Trigonal Co2PBr from first principles

Co2PBr was modelled from Cu2PBr (R3m; itself made from CdS by substitution) by replacing Cu by Co.

Method
PBE: plane-wave DFT (VASP), gave the structure
SevenNet-l3i5: machine-learned potential, relaxed for itself

Computing times, on virtual CPUs of a shared server
Method | k-points | One run
PBE (VASP) | 12×12×12 | 5 min on 2 CPUs
SevenNet-l3i5 | n/a | under 1 s on 1 CPU
One run is the wall time to compute the 4-atom cell from scratch, at fixed geometry with those k-points, plus any analysis of its bands, orbitals and charges, which differs between methods.

A machine-learned potential finds that this structure, once disturbed, distorts and gains at least 259 meV per atom. The density of states is a broadened average over interpolated bands, and can be 20% or more from the value at the Fermi level itself. The formation energy's elemental references include the Br2 molecule and orthorhombic P. The Fermi velocity is from interpolated bands, which at times puts it 10 to 20% too low. Bulk Co2PBr was computed with parallel spins. At its relaxed geometry under PBE, the lower of two antiparallel starts ends within 15 meV per magnetic atom, so the true order is left open.

Properties
Property | PBE | SevenNet-l3i5
Formation energy (eV/atom) | 0.007 | −0.115
Spin moment per atom (μB) | 0.44 | n/a
Volume per atom (Å³) | 17.93 | 16.16
Bulk modulus (GPa) | n/a | 87
Density of states at E_F (states/eV per atom) | 0.56 | n/a
Mean Fermi velocity (10⁵ m/s) | 3.2 | n/a

It has no band gap in PBE, and the states at the Fermi level are mainly Co d. Local-orbital PBEsol in the program CP2K has no result, as it didn't converge within the allowed steps.

Stability
At 0 K, SevenNet-l3i5 finds it unstable, with imaginary vibration in a supercell of 32 atoms (down to 107i cm⁻¹).

Structure
data_Co2PBr
_symmetry_space_group_name_H-M 'R3m'
_symmetry_Int_Tables_number 160
_cell_length_a 3.637
_cell_length_b 3.637
_cell_length_c 18.782
_cell_angle_alpha 90
_cell_angle_beta 90
_cell_angle_gamma 120
loop_
_atom_site_label
_atom_site_fract_x
_atom_site_fract_y
_atom_site_fract_z
P1 0 0 0.37
Co1 0 0 0.0132
Co2 0 0 0.4836
Br1 0 0 0.8832